Trigonal Ta4OSe7 from first principles

This crystal was modelled from Nb4SSe7 (P3m1; itself made from NbSe2 by substitution) by replacing Nb by Ta, then replacing S by O.

How was it computed?
The geometry is from PBE+D3(BJ) (GPAW, 800 eV cutoff) under symmetry constraints. Values from LDA (VASP) follow a separate relaxation.

Computing times, on virtual CPUs of a shared server
Method | k-points | One run
PBE+D3(BJ) (GPAW) | 12×12×2 | 4.7 min on 8 CPUs
LDA (VASP) | 12×12×2 | not given
One run is the wall time to compute the 12-atom cell from scratch, at fixed geometry with those k-points, plus any analysis of its bands, orbitals and charges, which differs between methods.

The density of states is a broadened average over interpolated bands, and can be 20% or more from the value at the Fermi level itself. The orbitals' densities at the program's own Fermi level add up to more than the PBE+D3(BJ) density of states. Two such values in three are over 10% too low, and some by half.

Where are the atoms?
Trigonal, P3m1 (No. 156), with a = 3.362 Å, c = 24.409 Å
O 1c (2/3, 1/3, 0.9409)
Se 1a (0, 0, 0.6919), 1a (0, 0, 0.3141), 1c (2/3, 1/3, 0.0525), 1a (0, 0, 0.8314), 1a (0, 0, 0.1746), 1b (1/3, 2/3, 0.4332), 1b (1/3, 2/3, 0.5728)
Ta 1b (1/3, 2/3, 0.9799), 1b (1/3, 2/3, 0.2442), 1c (2/3, 1/3, 0.5029), 1b (1/3, 2/3, 0.7616)

What does the calculation predict?
Method | Formation energy (eV/atom) | Volume per atom (Å³) | Density of states within 0.4 eV of E_F (states/eV per atom)
PBE+D3(BJ) | −0.938 | 19.91 | 0.65
LDA | −1.003 | 19.46 | 0.65

It has no band gap in PBE+D3(BJ), and the states at the Fermi level are mainly Ta d.